AgSbAsI (Pmc21)

The starting structure is that of SnS (Pnma), with Sn replaced by equal parts of Ag and Sb and S replaced by equal parts of As and I in one ordered arrangement.

The geometry is from PBEsol (VASP, 450 eV cutoff) under symmetry constraints. Values from the machine-learned potential PET-OMAD-S follow a separate relaxation.

Computing times, on virtual CPUs of a shared server
Method | k-points | One run
PBEsol (VASP) | 11×8×4 | not given
SCAN (GPAW) | 11×8×4 | 6.3 min on 8 CPUs
PET-OMAD-S | n/a | under 1 s on 1 CPU
One run is the wall time to compute the 8-atom cell from scratch, at fixed geometry with those k-points, plus any analysis of its bands, orbitals and charges, which differs between methods.

A machine-learned potential finds that this structure, once disturbed, distorts and gains at least 138 meV per atom. The density of states is a broadened average over interpolated bands, and can be 20% or more from the value at the Fermi level itself. The formation energy's elemental references include the I2 molecule. The k-mesh alone can make changes of about 3% in the density of states, so its trend here is hardly resolved.

Method | Formation energy (eV/atom) | Volume per atom (Å³) | Bulk modulus (GPa) | Density of states within 0.4 eV of E_F (states/eV per atom)
PBEsol | 0.183 | 27.06 | n/a | 0.33
PET-OMAD-S | 0.222 | 26.77 | 22 | n/a

It has no band gap in PBEsol. Local-orbital PBE in the program SIESTA disagrees on the volume per atom, giving 30.73 Å³.

At 0 K, PET-OMAD-S finds it unstable, with imaginary vibration in a supercell of 64 atoms (down to 71i cm⁻¹). In PBEsol it is unstable against its elements.

The crystal is orthorhombic (Pmc21). Its primitive cell in extended XYZ format, in Å:
8
Lattice="3.5503 0 0 0 5.1312 0 0 0 11.8814" pbc="T T T"
As 0 2.851 4.334
As 0 2.28 10.275
Ag 1.775 0.946 4.484
Ag 1.775 4.185 10.425
Sb 0 2.456 7.691
Sb 0 2.675 1.75
I 1.775 5.06 7.254
I 1.775 0.071 1.313